Relaxed structures: TaNi2

The amount of Ti in TaNi2 was varied, by putting it in place of one Ta atom in cells of 27 and 15 atoms. In each cell the atoms and the lattice relaxed.

Ti substituting for Ta in TaNi2 (I4/mmm), 11.1% Ti, relaxed in PBEsol (VASP):
{"group": "I4/mmm", "cell": {"a": 9.377, "c": 7.794}, "sites": [["Ni", "4e", 0, 0, 0.3335], ["Ni", "16m", 0.1659, 0.1659, 0.1659], ["Ni", "16n", 0, 0.3335, 0.3337], ["Ta", "8h", 0.1668, 0.1668, 0.5], ["Ta", "8i", 0, 0.3317, 0], ["Ti", "2a", 0, 0, 0]]}

Ti substituting for Ta in TaNi2 (I4/mmm), 20% Ti, relaxed in PBEsol (VASP):
{"group": "I4/m", "cell": {"a": 6.974, "c": 7.784}, "sites": [["Ni", "4e", 0, 0, 0.3334], ["Ni", "16i", 0.0995, 0.2981, 0.1658], ["Ta", "8h", 0.1008, 0.3004, 0.5], ["Ti", "2a", 0, 0, 0]]}
